Crystal record: HfVAg (P4/nmm)

HfVAg was modelled from HfTaAg (P4/nmm) by replacing Ta by V.

Method
r2SCAN: meta-GGA DFT (our DFT code), gave the structure
HSE06: hybrid DFT (our DFT code), relaxed for itself
PBEsol: plane-wave DFT (our DFT code), relaxed for itself
PET-OMAD-S: machine-learned potential, relaxed for itself

Computing times, on virtual CPUs of a shared AMD EPYC server
Method | k-points | One run
r2SCAN (our DFT code) | 12×12×4 | 54 s on 1 CPU
r2SCAN (GPAW) | 12×12×4 | not given
PBEsol (our DFT code) | 12×12×4 | 39 s on 1 CPU
r2SCAN-L (VASP) | 12×12×4 | not given
r2SCAN+SOC (our DFT code) | 12×12×4 | 65 s on 2 CPUs
HSE06 (our DFT code) | 10×10×3 | 42 s on 6 CPUs
PET-OMAD-S | n/a | under 1 s on 1 CPU
One run is the wall time to compute the 6-atom cell from scratch, at fixed geometry with those k-points, plus any analysis of its bands, orbitals and charges, which differs between methods.

HSE06 tends to make a metal's bands too wide and its moments too large, so a GGA is often nearer to measurement. The density of states is a broadened average over interpolated bands, and can be 20% or more from the value at the Fermi level itself.

Structure
The crystal is tetragonal (P4/nmm). Its primitive cell in extended XYZ format, in Å:
6
Lattice="3.2664 0 0 0 3.2664 0 0 0 9.7232" pbc="T T T"
Ag 1.633 0 8.921
Ag 0 1.633 0.802
Hf 1.633 0 2.558
Hf 0 1.633 7.165
V 1.633 0 5.501
V 0 1.633 4.222

Properties
Property | Method and value
Formation energy (eV/atom) | r2SCAN gives 0.008, HSE06 gives 0.013, PBEsol gives −0.016, PET-OMAD-S gives −0.019
Volume per atom (Å³) | r2SCAN gives 17.29, HSE06 gives 17.38, PBEsol gives 16.84, PET-OMAD-S gives 16.88
Bulk modulus (GPa) | PBEsol gives 145, PET-OMAD-S gives 133
Density of states at E_F (states/eV per atom) | r2SCAN gives 0.95, HSE06 gives 0.74, PBEsol gives 0.98
Shear modulus (GPa) | PBEsol gives 36, PET-OMAD-S gives 34
Debye temperature from elasticity (K) | PBEsol gives 237, PET-OMAD-S gives 229
Highest phonon at Γ (cm⁻¹) | HSE06 gives 334, PBEsol gives 285, PET-OMAD-S gives 270

It has no band gap in r2SCAN, and the states at the Fermi level are mainly V d and Hf d. It has none in HSE06 either.

Stability
At 0 K, PBEsol finds no imaginary vibration at the zone centre.